Relaxed structures: Ti2CS

In Ti2CS, every Ti atom was replaced by Nb or Hf. Each began in the structure of Ti2CS, and the atoms and the lattice relaxed within its symmetry.

Ti2CS (P63/mmc), relaxed in optB88-vdW (CP2K):
{"group": "P6_3/mmc", "cell": {"a": 3.213, "c": 11.261}, "sites": [["C", "2a", 0, 0, 0], ["S", "2d", "1/3", "2/3", 0.75], ["Ti", "4f", "1/3", "2/3", 0.099]]}

Hf2CS (P63/mmc), relaxed in optB88-vdW (CP2K):
{"group": "P6_3/mmc", "cell": {"a": 3.38, "c": 12.052}, "sites": [["C", "2a", 0, 0, 0], ["Hf", "4f", "1/3", "2/3", 0.0997], ["S", "2d", "1/3", "2/3", 0.75]]}

Hf2CS (P63/mmc), held on the lattice of Ti2CS, relaxed in PBEsol (Quantum ESPRESSO):
{"group": "P6_3/mmc", "cell": {"a": 3.164, "c": 11.145}, "sites": [["C", "2a", 0, 0, 0], ["Hf", "4f", "1/3", "2/3", 0.1036], ["S", "2d", "1/3", "2/3", 0.75]]}
